Relaxed structures: Sc3InN4

Films of Sc3InN4 were cut with (001), (010) or (100) faces. Each has the bulk's composition, and bare surfaces. Indices refer to the conventional cell of the ordered crystal (Pmmn). On the cubic axes of the simpler crystal in which Sc and In aren't told apart, (001) is of the type {110}, (010) is of the type {100} and (100) is of the type {110}. The in-plane lattice was held at the bulk's, and all atoms relaxed.

Sc3InN4 (Pmmn), relaxed in r2SCAN+D3(BJ)-ATM+SOC:
{"group": "Pmmn", "origin": 2, "cell": {"a": 3.209, "b": 4.527, "c": 12.782}, "sites": [["In", "2a", 0.25, 0.25, 0.0653], ["N", "2b", 0.25, 0.75, 0.0657], ["N", "2b", 0.25, 0.75, 0.313], ["N", "2b", 0.25, 0.75, 0.5606], ["N", "2b", 0.25, 0.75, 0.8043], ["Sc", "2a", 0.25, 0.25, 0.3145], ["Sc", "2a", 0.25, 0.25, 0.5617], ["Sc", "2a", 0.25, 0.25, 0.8099]]}

The (001) surface of Sc3InN4 (Pmmn), 12.7 Å film, relaxed in r2SCAN:
16
Lattice="3.2174 0 0 0 4.5382 0 0 0 24.0665" pbc="T T F"
In 1.609 2.269 6.504
N 1.609 0 6.596
Sc 0 0 8.006
N 0 2.269 8.092
N 1.609 0 9.684
Sc 1.609 2.269 9.681
Sc 0 0 11.22
N 0 2.269 11.224
N 1.609 0 12.843
Sc 1.609 2.269 12.847
Sc 0 0 14.385
N 0 2.269 14.382
N 1.609 0 15.974
Sc 1.609 2.269 16.06
N 0 2.269 17.471
In 0 0 17.563

The (001) surface of Sc3InN4 (Pmmn), 12.7 Å film, relaxed in PBEsol:
16
Lattice="3.2005 0 0 0 4.5115 0 0 0 24.0665" pbc="T T F"
In 1.6 2.256 6.53
N 1.6 0 6.631
Sc 0 0 8.041
N 0 2.256 8.135
N 1.6 0 9.699
Sc 1.6 2.256 9.694
Sc 0 0 11.23
N 0 2.256 11.235
N 1.6 0 12.832
Sc 1.6 2.256 12.837
Sc 0 0 14.372
N 0 2.256 14.367
N 1.6 0 15.931
Sc 1.6 2.256 16.026
N 0 2.256 17.435
In 0 0 17.537

The (001) surface of Sc3InN4 (Pmmn), 12.7 Å film, relaxed in r2SCAN+D3(BJ)-ATM+SOC:
16
Lattice="3.2094 0 0 0 4.5276 0 0 0 24.0665" pbc="T T F"
In 1.605 2.264 6.513
N 1.605 0 6.603
Sc 0 0 8.017
N 0 2.264 8.102
N 1.605 0 9.689
Sc 1.605 2.264 9.686
Sc 0 0 11.223
N 0 2.264 11.227
N 1.605 0 12.84
Sc 1.605 2.264 12.844
Sc 0 0 14.38
N 0 2.264 14.378
N 1.605 0 15.964
Sc 1.605 2.264 16.049
N 0 2.264 17.463
In 0 0 17.554

The (010) surface of Sc3InN4 (Pmmn), 11.3 Å film, relaxed in r2SCAN:
40
Lattice="12.8141 0 0 0 3.2174 0 0 0 22.0232" pbc="T T F"
In 0.828 0 6.419
N 11.995 1.609 6.41
Sc 10.378 0 6.545
N 2.487 1.609 6.49
Sc 4.028 0 6.554
Sc 7.198 0 6.581
N 5.635 1.609 6.566
N 8.822 1.609 6.559
N 0.844 0 8.747
N 3.999 0 8.724
N 7.192 0 8.75
N 10.329 0 8.727
Sc 2.389 1.609 8.733
In 12.003 1.609 8.703
Sc 5.6 1.609 8.758
Sc 8.794 1.609 8.758
In 0.826 0 11.012
Sc 4.005 0 11.012
Sc 7.199 0 11.012
Sc 10.411 0 11.012
N 2.51 1.609 11.012
N 5.626 1.609 11.012
N 8.815 1.609 11.012
N 11.97 1.609 11.012
N 0.844 0 13.276
N 3.999 0 13.299
N 7.192 0 13.273
N 10.329 0 13.297
Sc 2.389 1.609 13.291
Sc 5.6 1.609 13.266
Sc 8.794 1.609 13.265
In 12.003 1.609 13.321
Sc 7.198 0 15.442
Sc 4.028 0 15.469
Sc 10.378 0 15.478
N 2.487 1.609 15.533
N 5.635 1.609 15.458
N 8.822 1.609 15.464
In 0.828 0 15.605
N 11.995 1.609 15.614

The (010) surface of Sc3InN4 (Pmmn), 11.3 Å film, relaxed in PBEsol:
40
Lattice="12.7438 0 0 0 3.2005 0 0 0 22.0232" pbc="T T F"
In 0.829 0 6.438
N 11.924 1.6 6.419
N 2.492 1.6 6.513
Sc 4.009 0 6.585
Sc 7.156 0 6.613
Sc 10.313 0 6.575
N 5.611 1.6 6.596
N 8.774 1.6 6.589
N 3.976 0 8.739
N 10.257 0 8.741
Sc 2.377 1.6 8.747
In 11.931 1.6 8.707
N 0.845 0 8.754
N 7.148 0 8.766
Sc 5.569 1.6 8.775
Sc 8.741 1.6 8.776
In 0.823 0 11.012
Sc 3.986 0 11.012
Sc 7.157 0 11.012
Sc 10.351 0 11.012
N 2.51 1.6 11.012
N 5.598 1.6 11.012
N 8.767 1.6 11.012
N 11.901 1.6 11.012
Sc 5.569 1.6 13.248
Sc 8.741 1.6 13.247
N 0.845 0 13.269
N 3.976 0 13.284
N 7.148 0 13.257
N 10.257 0 13.282
Sc 2.377 1.6 13.276
In 11.931 1.6 13.316
Sc 4.009 0 15.439
Sc 7.156 0 15.41
Sc 10.313 0 15.448
N 5.611 1.6 15.427
N 8.774 1.6 15.434
N 2.492 1.6 15.511
In 0.829 0 15.586
N 11.924 1.6 15.604

The (010) surface of Sc3InN4 (Pmmn), 11.3 Å film, relaxed in r2SCAN+D3(BJ)-ATM+SOC:
40
Lattice="12.7844 0 0 0 3.2094 0 0 0 22.0232" pbc="T T F"
In 0.827 0 6.426
N 11.966 1.605 6.415
N 2.481 1.605 6.496
Sc 4.019 0 6.56
Sc 7.183 0 6.588
Sc 10.355 0 6.551
N 5.621 1.605 6.572
N 8.8 1.605 6.566
N 0.841 0 8.75
N 3.989 0 8.73
N 10.305 0 8.732
Sc 2.383 1.605 8.738
In 11.974 1.605 8.708
N 7.175 0 8.755
Sc 5.587 1.605 8.763
Sc 8.773 1.605 8.763
In 0.825 0 11.012
Sc 3.997 0 11.012
Sc 7.183 0 11.012
Sc 10.387 0 11.012
N 2.504 1.605 11.012
N 5.612 1.605 11.012
N 8.794 1.605 11.012
N 11.943 1.605 11.012
N 0.841 0 13.274
N 3.989 0 13.293
N 7.175 0 13.268
N 10.305 0 13.291
Sc 2.383 1.605 13.285
Sc 5.587 1.605 13.26
Sc 8.773 1.605 13.26
In 11.974 1.605 13.316
Sc 7.183 0 15.435
Sc 4.019 0 15.463
Sc 10.355 0 15.472
N 2.481 1.605 15.527
N 5.621 1.605 15.451
N 8.8 1.605 15.457
In 0.827 0 15.597
N 11.966 1.605 15.608

The (100) surface of Sc3InN4 (Pmmn), 8.0 Å film, relaxed in r2SCAN:
40
Lattice="4.5382 0 0 0 12.8141 0 0 0 19.4011" pbc="T T F"
In 2.269 11.982 6.429
N 0 2.509 6.507
Sc 2.269 2.374 6.607
N 0 5.62 6.629
Sc 2.269 5.593 6.642
N 0 8.818 6.64
Sc 2.269 8.813 6.631
N 0 12.017 6.56
N 2.269 0.848 8.036
In 0 0.871 8.003
Sc 0 4.02 8.018
N 2.269 3.996 8.042
Sc 0 7.194 8.035
N 2.269 7.189 8.045
N 2.269 10.313 8.046
Sc 0 10.355 8.035
Sc 2.269 2.409 9.701
N 0 2.478 9.701
N 0 5.624 9.701
Sc 2.269 5.602 9.701
N 0 8.827 9.701
Sc 2.269 8.79 9.701
N 0 12.025 9.701
In 2.269 11.992 9.701
N 2.269 0.848 11.366
In 0 0.871 11.398
Sc 0 4.02 11.383
N 2.269 3.996 11.359
Sc 0 7.194 11.366
N 2.269 7.189 11.356
N 2.269 10.313 11.355
Sc 0 10.355 11.366
Sc 2.269 2.374 12.795
N 0 5.62 12.772
Sc 2.269 5.593 12.759
N 0 8.818 12.761
Sc 2.269 8.813 12.77
N 0 12.017 12.841
N 0 2.509 12.894
In 2.269 11.982 12.972

The (100) surface of Sc3InN4 (Pmmn), 8.0 Å film, relaxed in PBEsol:
40
Lattice="4.5115 0 0 0 12.7438 0 0 0 19.4011" pbc="T T F"
In 2.256 11.91 6.423
N 0 2.516 6.509
Sc 2.256 2.364 6.621
N 0 5.589 6.65
Sc 2.256 8.759 6.648
N 0 11.952 6.563
Sc 2.256 5.558 6.66
N 0 8.768 6.66
In 0 0.872 8.002
N 2.256 0.851 8.042
Sc 0 4 8.04
Sc 0 10.297 8.048
N 2.256 3.972 8.057
N 2.256 7.145 8.058
Sc 0 7.153 8.054
N 2.256 10.242 8.057
Sc 2.256 2.393 9.701
N 0 2.479 9.701
N 0 5.596 9.701
Sc 2.256 5.571 9.701
Sc 2.256 8.738 9.701
N 0 8.778 9.701
In 2.256 11.922 9.701
N 0 11.959 9.701
N 2.256 3.972 11.344
N 2.256 7.145 11.343
Sc 0 7.153 11.347
N 2.256 10.242 11.344
In 0 0.872 11.399
N 2.256 0.851 11.359
Sc 0 4 11.361
Sc 0 10.297 11.353
Sc 2.256 5.558 12.741
N 0 8.768 12.741
Sc 2.256 2.364 12.78
N 0 5.589 12.751
Sc 2.256 8.759 12.753
N 0 11.952 12.838
N 0 2.516 12.893
In 2.256 11.91 12.978

The (100) surface of Sc3InN4 (Pmmn), 8.0 Å film, relaxed in r2SCAN+D3(BJ)-ATM+SOC:
40
Lattice="4.5276 0 0 0 12.7844 0 0 0 19.4011" pbc="T T F"
In 2.264 11.954 6.436
N 0 2.504 6.509
Sc 2.264 2.369 6.609
N 0 5.608 6.632
Sc 2.264 5.58 6.645
N 0 8.798 6.643
Sc 2.264 8.792 6.634
N 0 11.99 6.563
N 2.264 0.844 8.039
In 0 0.87 8.007
Sc 0 4.011 8.024
N 2.264 3.985 8.047
Sc 0 7.177 8.041
Sc 0 10.332 8.04
N 2.264 10.29 8.049
N 2.264 7.173 8.05
Sc 2.264 2.404 9.701
N 0 2.472 9.701
N 0 5.61 9.701
Sc 2.264 5.589 9.701
N 0 8.807 9.701
Sc 2.264 8.768 9.701
N 0 11.996 9.701
In 2.264 11.964 9.701
N 2.264 0.844 11.363
In 0 0.87 11.394
Sc 0 4.011 11.378
N 2.264 3.985 11.354
Sc 0 7.177 11.361
N 2.264 7.173 11.351
Sc 0 10.332 11.361
N 2.264 10.29 11.352
Sc 2.264 2.369 12.792
N 0 5.608 12.769
Sc 2.264 5.58 12.756
N 0 8.798 12.758
Sc 2.264 8.792 12.767
N 0 11.99 12.839
N 0 2.504 12.892
In 2.264 11.954 12.965
